SnPt3Te8 (P2/m)

SnPt3Te8 was modelled from PtTe2 (P-3m1) by replacing 25% of the Pt by Sn in an ordered pattern, then rearranging the Sn and Pt atoms into a pattern of space group P2/m.

Method
r2SCAN: meta-GGA DFT (VASP), gave the structure
PBEsol: plane-wave DFT (VASP), relaxed for itself

Computing times, on virtual CPUs of a shared Intel Xeon server
Method | k-points | One run
r2SCAN (VASP) | 5×8×3 | 3.6 min on 6 CPUs
PBEsol (VASP) | 5×8×3 | 3.4 min on 2 CPUs
TASK (VASP) | 5×8×3 | 6.6 min on 2 CPUs
SCAN (VASP) | 5×8×3 | 7.3 min on 4 CPUs
One run is the wall time to compute the 12-atom cell from scratch, at fixed geometry with those k-points, plus any analysis of its bands, orbitals and charges, which differs between methods.

The density of states is a broadened average over interpolated bands, and can be 20% or more from the value at the Fermi level itself. The k-mesh alone can make changes of about 3% in the density of states, so its trend here is hardly resolved.

Properties
Formation energy (eV/atom): r2SCAN gives −0.360, PBEsol gives −0.340
Volume per atom (Å³): r2SCAN gives 27.92, PBEsol gives 25.71
Density of states within 0.4 eV of E_F (states/eV per atom): r2SCAN gives 0.31, PBEsol gives 0.39

It has no band gap in r2SCAN, and the states at the Fermi level are mainly Te p and Pt d. The machine-learned potential SevenNet-0 has no result, as it relaxes the parent to another structure.

Structure
The crystal is monoclinic (P2/m). Its primitive cell in POSCAR format:
SnPt3Te8
1.0
-0.0815 7.0448 0
0 0 4.0681
11.6904 -0.0207 0
Te Sn Pt
8 1 3
Direct
0.7988 0.462 0.1433
0.8228 0.462 0.619
0.3459 0.962 0.1307
0.3236 0.962 0.6182
0.6511 0.962 0.3875
0.6288 0.962 0.8749
0.1519 0.462 0.3866
0.1759 0.462 0.8623
0.9873 0.962 0.0028
0.9873 0.962 0.5028
0.4873 0.462 0.0028
0.4873 0.462 0.5028